Relaxed structures: Sr4ZnCdBi4

Biaxial strain was applied to Sr4ZnCdBi4 in the (001) plane. Positive strain is tensile. Indices refer to the conventional cell of the ordered crystal (Cm). The atoms and the rest of the lattice relaxed, so that the only stress is the imposed one.

Sr4ZnCdBi4 (Cm), relaxed in r2SCAN:
{"group": "Cm", "cell": {"a": 18.051, "b": 4.83, "c": 8.013, "beta": 91.03}, "sites": [["Bi", "2a", 0.0667, 0.5, 0.2194], ["Bi", "2a", 0.1726, 0, 0.7482], ["Bi", "2a", 0.334, 0.5, 0.2535], ["Bi", "2a", 0.4295, 0, 0.7062], ["Cd", "2a", 0.0907, 0.5, 0.8409], ["Sr", "2a", 0.0222, 0, 0.4975], ["Sr", "2a", 0.205, 0, 0.1722], ["Sr", "2a", 0.2946, 0.5, 0.6666], ["Sr", "2a", 0.4742, 0.5, 0.9979], ["Zn", "2a", 0.4105, 0, 0.3427]]}

Sr4ZnCdBi4 (Cm), relaxed in r2SCAN+rVV10:
{"group": "Cm", "cell": {"a": 17.987, "b": 4.822, "c": 7.867, "beta": 91.02}, "sites": [["Bi", "2a", 0.0709, 0.5, 0.2926], ["Bi", "2a", 0.1665, 0, 0.7501], ["Bi", "2a", 0.3272, 0.5, 0.2562], ["Bi", "2a", 0.4328, 0, 0.7792], ["Cd", "2a", 0.4088, 0, 0.1617], ["Sr", "2a", 0.0242, 0, 0.0025], ["Sr", "2a", 0.2051, 0, 0.3272], ["Sr", "2a", 0.2952, 0.5, 0.8224], ["Sr", "2a", 0.4793, 0.5, 0.503], ["Zn", "2a", 0.0899, 0.5, 0.66]]}

Sr4ZnCdBi4 (Cm), relaxed in PBE0:
{"group": "Cm", "cell": {"a": 18.064, "b": 4.828, "c": 8.003, "beta": 90.96}, "sites": [["Bi", "2a", 0.0664, 0.5, 0.2192], ["Bi", "2a", 0.1727, 0, 0.7474], ["Bi", "2a", 0.3336, 0.5, 0.2529], ["Bi", "2a", 0.4301, 0, 0.7068], ["Cd", "2a", 0.0914, 0.5, 0.8407], ["Sr", "2a", 0.0224, 0, 0.4978], ["Sr", "2a", 0.2043, 0, 0.1724], ["Sr", "2a", 0.2952, 0.5, 0.6674], ["Sr", "2a", 0.4742, 0.5, 0.9983], ["Zn", "2a", 0.4097, 0, 0.3422]]}

Sr4ZnCdBi4 (Cm), +1.2% biaxial strain in the (001) plane, relaxed in r2SCAN:
{"group": "Cm", "cell": {"a": 18.267, "b": 4.888, "c": 7.885, "beta": 90.91}, "sites": [["Bi", "2a", 0.0703, 0.5, 0.293], ["Bi", "2a", 0.1659, 0, 0.7502], ["Bi", "2a", 0.328, 0.5, 0.2577], ["Bi", "2a", 0.4335, 0, 0.7805], ["Cd", "2a", 0.4086, 0, 0.1626], ["Sr", "2a", 0.0237, 0, 0.0025], ["Sr", "2a", 0.2047, 0, 0.3248], ["Sr", "2a", 0.2954, 0.5, 0.8209], ["Sr", "2a", 0.4799, 0.5, 0.5037], ["Zn", "2a", 0.09, 0.5, 0.659]]}

Sr4ZnCdBi4 (Cm), +1.2% biaxial strain in the (001) plane, relaxed in PBEsol:
{"group": "Cm", "cell": {"a": 18.046, "b": 4.873, "c": 7.647, "beta": 90.97}, "sites": [["Bi", "2a", 0.0718, 0.5, 0.2913], ["Bi", "2a", 0.1661, 0, 0.7547], ["Bi", "2a", 0.328, 0.5, 0.2638], ["Bi", "2a", 0.432, 0, 0.7775], ["Cd", "2a", 0.4087, 0, 0.1679], ["Sr", "2a", 0.0206, 0, 0.0035], ["Sr", "2a", 0.205, 0, 0.3135], ["Sr", "2a", 0.2953, 0.5, 0.8119], ["Sr", "2a", 0.4831, 0.5, 0.5043], ["Zn", "2a", 0.0895, 0.5, 0.6664]]}

Sr4ZnCdBi4 (Cm), +1.2% biaxial strain in the (001) plane, relaxed in r2SCAN+rVV10:
{"group": "Cm", "cell": {"a": 18.203, "b": 4.88, "c": 7.728, "beta": 90.89}, "sites": [["Bi", "2a", 0.0708, 0.5, 0.2919], ["Bi", "2a", 0.1664, 0, 0.7543], ["Bi", "2a", 0.3278, 0.5, 0.2631], ["Bi", "2a", 0.4329, 0, 0.7792], ["Cd", "2a", 0.4081, 0, 0.1664], ["Sr", "2a", 0.0219, 0, 0.0033], ["Sr", "2a", 0.2043, 0, 0.3162], ["Sr", "2a", 0.2957, 0.5, 0.8136], ["Sr", "2a", 0.4817, 0.5, 0.5043], ["Zn", "2a", 0.0904, 0.5, 0.6628]]}

Sr4ZnCdBi4 (Cm), +1.2% biaxial strain in the (001) plane, relaxed in PBE0:
{"group": "Cm", "cell": {"a": 18.28, "b": 4.886, "c": 7.875, "beta": 90.83}, "sites": [["Bi", "2a", 0.0662, 0.5, 0.2194], ["Bi", "2a", 0.1721, 0, 0.7413], ["Bi", "2a", 0.3337, 0.5, 0.2489], ["Bi", "2a", 0.4304, 0, 0.7077], ["Cd", "2a", 0.0922, 0.5, 0.8373], ["Sr", "2a", 0.0203, 0, 0.4968], ["Sr", "2a", 0.2038, 0, 0.179], ["Sr", "2a", 0.296, 0.5, 0.6758], ["Sr", "2a", 0.4764, 0.5, 0.9979], ["Zn", "2a", 0.409, 0, 0.341]]}

Sr4ZnCdBi4 (Cm), +2.4% biaxial strain in the (001) plane, relaxed in r2SCAN:
{"group": "Cm", "cell": {"a": 18.484, "b": 4.946, "c": 7.759, "beta": 90.82}, "sites": [["Bi", "2a", 0.0701, 0.5, 0.2926], ["Bi", "2a", 0.1657, 0, 0.7542], ["Bi", "2a", 0.3285, 0.5, 0.2635], ["Bi", "2a", 0.4337, 0, 0.7806], ["Cd", "2a", 0.408, 0, 0.1665], ["Sr", "2a", 0.0217, 0, 0.0034], ["Sr", "2a", 0.2041, 0, 0.3152], ["Sr", "2a", 0.2959, 0.5, 0.8127], ["Sr", "2a", 0.4819, 0.5, 0.5049], ["Zn", "2a", 0.0905, 0.5, 0.6614]]}

Sr4ZnCdBi4 (Cm), +2.4% biaxial strain in the (001) plane, relaxed in PBEsol:
{"group": "Cm", "cell": {"a": 18.26, "b": 4.931, "c": 7.524, "beta": 90.87}, "sites": [["Bi", "2a", 0.0677, 0.5, 0.2224], ["Bi", "2a", 0.1715, 0, 0.7305], ["Bi", "2a", 0.3343, 0.5, 0.2414], ["Bi", "2a", 0.4284, 0, 0.7089], ["Cd", "2a", 0.0917, 0.5, 0.827], ["Sr", "2a", 0.0147, 0, 0.4943], ["Sr", "2a", 0.2043, 0, 0.1976], ["Sr", "2a", 0.2957, 0.5, 0.6979], ["Sr", "2a", 0.4815, 0.5, 0.9953], ["Zn", "2a", 0.4103, 0, 0.3297]]}

Sr4ZnCdBi4 (Cm), +2.4% biaxial strain in the (001) plane, relaxed in r2SCAN+rVV10:
{"group": "Cm", "cell": {"a": 18.419, "b": 4.938, "c": 7.609, "beta": 90.81}, "sites": [["Bi", "2a", 0.0669, 0.5, 0.2206], ["Bi", "2a", 0.1718, 0, 0.7313], ["Bi", "2a", 0.3339, 0.5, 0.2416], ["Bi", "2a", 0.4294, 0, 0.7083], ["Cd", "2a", 0.0924, 0.5, 0.8292], ["Sr", "2a", 0.0163, 0, 0.4942], ["Sr", "2a", 0.2039, 0, 0.1956], ["Sr", "2a", 0.2962, 0.5, 0.6944], ["Sr", "2a", 0.4801, 0.5, 0.9957], ["Zn", "2a", 0.4092, 0, 0.3341]]}

Sr4ZnCdBi4 (Cm), +2.4% biaxial strain in the (001) plane, relaxed in PBE0:
{"group": "Cm", "cell": {"a": 18.497, "b": 4.944, "c": 7.751, "beta": 90.74}, "sites": [["Bi", "2a", 0.0694, 0.5, 0.2918], ["Bi", "2a", 0.1661, 0, 0.7551], ["Bi", "2a", 0.3283, 0.5, 0.2648], ["Bi", "2a", 0.4342, 0, 0.7805], ["Cd", "2a", 0.4071, 0, 0.1662], ["Sr", "2a", 0.0217, 0, 0.0028], ["Sr", "2a", 0.2033, 0, 0.3152], ["Sr", "2a", 0.2967, 0.5, 0.8133], ["Sr", "2a", 0.4817, 0.5, 0.5043], ["Zn", "2a", 0.0915, 0.5, 0.6609]]}

Sr4ZnCdBi4 (Cm), +3.6% biaxial strain in the (001) plane, relaxed in r2SCAN:
{"group": "Cm", "cell": {"a": 18.7, "b": 5.004, "c": 7.649, "beta": 90.77}, "sites": [["Bi", "2a", 0.0698, 0.5, 0.2926], ["Bi", "2a", 0.1654, 0, 0.758], ["Bi", "2a", 0.3289, 0.5, 0.2684], ["Bi", "2a", 0.4341, 0, 0.7807], ["Cd", "2a", 0.4075, 0, 0.1703], ["Sr", "2a", 0.0201, 0, 0.0044], ["Sr", "2a", 0.2036, 0, 0.306], ["Sr", "2a", 0.2963, 0.5, 0.8044], ["Sr", "2a", 0.4837, 0.5, 0.5062], ["Zn", "2a", 0.0908, 0.5, 0.664]]}

Sr4ZnCdBi4 (Cm), +3.6% biaxial strain in the (001) plane, relaxed in PBEsol:
{"group": "Cm", "cell": {"a": 18.474, "b": 4.989, "c": 7.434, "beta": 90.84}, "sites": [["Bi", "2a", 0.0673, 0.5, 0.2222], ["Bi", "2a", 0.1708, 0, 0.7273], ["Bi", "2a", 0.3349, 0.5, 0.2385], ["Bi", "2a", 0.4286, 0, 0.7088], ["Cd", "2a", 0.0917, 0.5, 0.8229], ["Sr", "2a", 0.0132, 0, 0.493], ["Sr", "2a", 0.204, 0, 0.2051], ["Sr", "2a", 0.296, 0.5, 0.7064], ["Sr", "2a", 0.483, 0.5, 0.9941], ["Zn", "2a", 0.4103, 0, 0.3266]]}

Sr4ZnCdBi4 (Cm), +3.6% biaxial strain in the (001) plane, relaxed in r2SCAN+rVV10:
{"group": "Cm", "cell": {"a": 18.635, "b": 4.996, "c": 7.519, "beta": 90.8}, "sites": [["Bi", "2a", 0.0665, 0.5, 0.2205], ["Bi", "2a", 0.1713, 0, 0.7277], ["Bi", "2a", 0.3343, 0.5, 0.2383], ["Bi", "2a", 0.4296, 0, 0.7082], ["Cd", "2a", 0.0927, 0.5, 0.8257], ["Sr", "2a", 0.0148, 0, 0.493], ["Sr", "2a", 0.2036, 0, 0.2027], ["Sr", "2a", 0.2966, 0.5, 0.7025], ["Sr", "2a", 0.4815, 0.5, 0.9946], ["Zn", "2a", 0.4091, 0, 0.3317]]}

Sr4ZnCdBi4 (Cm), +3.6% biaxial strain in the (001) plane, relaxed in PBE0:
{"group": "Cm", "cell": {"a": 18.713, "b": 5.002, "c": 7.64, "beta": 90.7}, "sites": [["Bi", "2a", 0.0655, 0.5, 0.2194], ["Bi", "2a", 0.1712, 0, 0.7301], ["Bi", "2a", 0.3342, 0.5, 0.2412], ["Bi", "2a", 0.4309, 0, 0.7083], ["Cd", "2a", 0.0935, 0.5, 0.8302], ["Sr", "2a", 0.0165, 0, 0.4944], ["Sr", "2a", 0.2028, 0, 0.1949], ["Sr", "2a", 0.2972, 0.5, 0.6939], ["Sr", "2a", 0.48, 0.5, 0.9961], ["Zn", "2a", 0.4082, 0, 0.3366]]}

Sr4ZnCdBi4 (Cm), +3.6% biaxial strain in the (001) plane, other dimensions held, relaxed in r2SCAN:
{"group": "Cm", "cell": {"a": 18.7, "b": 5.004, "c": 8.014, "beta": 91.08}, "sites": [["Bi", "2a", 0.0689, 0.5, 0.2955], ["Bi", "2a", 0.164, 0, 0.7479], ["Bi", "2a", 0.3297, 0.5, 0.2545], ["Bi", "2a", 0.4349, 0, 0.7827], ["Cd", "2a", 0.4093, 0, 0.1612], ["Sr", "2a", 0.0237, 0, 0.0026], ["Sr", "2a", 0.2049, 0, 0.327], ["Sr", "2a", 0.2954, 0.5, 0.8229], ["Sr", "2a", 0.48, 0.5, 0.5043], ["Zn", "2a", 0.0891, 0.5, 0.6565]]}

Sr4ZnCdBi4 (Cm), +3.6% biaxial strain in the (001) plane, other dimensions held, relaxed in PBEsol:
{"group": "Cm", "cell": {"a": 18.474, "b": 4.989, "c": 7.795, "beta": 91.19}, "sites": [["Bi", "2a", 0.0663, 0.5, 0.2198], ["Bi", "2a", 0.1701, 0, 0.7417], ["Bi", "2a", 0.3361, 0.5, 0.2486], ["Bi", "2a", 0.4297, 0, 0.7053], ["Cd", "2a", 0.0903, 0.5, 0.8342], ["Sr", "2a", 0.0173, 0, 0.495], ["Sr", "2a", 0.2049, 0, 0.1856], ["Sr", "2a", 0.2946, 0.5, 0.6828], ["Sr", "2a", 0.4789, 0.5, 0.9959], ["Zn", "2a", 0.4118, 0, 0.3361]]}

Sr4ZnCdBi4 (Cm), +3.6% biaxial strain in the (001) plane, other dimensions held, relaxed in r2SCAN+rVV10:
{"group": "Cm", "cell": {"a": 18.635, "b": 4.996, "c": 7.867, "beta": 91.07}, "sites": [["Bi", "2a", 0.0656, 0.5, 0.2185], ["Bi", "2a", 0.1705, 0, 0.7411], ["Bi", "2a", 0.3355, 0.5, 0.2483], ["Bi", "2a", 0.4306, 0, 0.7054], ["Cd", "2a", 0.0911, 0.5, 0.8355], ["Sr", "2a", 0.0185, 0, 0.495], ["Sr", "2a", 0.2044, 0, 0.1841], ["Sr", "2a", 0.2953, 0.5, 0.6808], ["Sr", "2a", 0.4778, 0.5, 0.9965], ["Zn", "2a", 0.4106, 0, 0.3398]]}

Sr4ZnCdBi4 (Cm), +3.6% biaxial strain in the (001) plane, other dimensions held, relaxed in PBE0:
{"group": "Cm", "cell": {"a": 18.713, "b": 5.002, "c": 8.004, "beta": 91.0}, "sites": [["Bi", "2a", 0.0683, 0.5, 0.2948], ["Bi", "2a", 0.1644, 0, 0.7487], ["Bi", "2a", 0.3296, 0.5, 0.2555], ["Bi", "2a", 0.4352, 0, 0.7828], ["Cd", "2a", 0.4083, 0, 0.1608], ["Sr", "2a", 0.0237, 0, 0.002], ["Sr", "2a", 0.204, 0, 0.3271], ["Sr", "2a", 0.2964, 0.5, 0.8236], ["Sr", "2a", 0.4797, 0.5, 0.5038], ["Zn", "2a", 0.0903, 0.5, 0.6558]]}
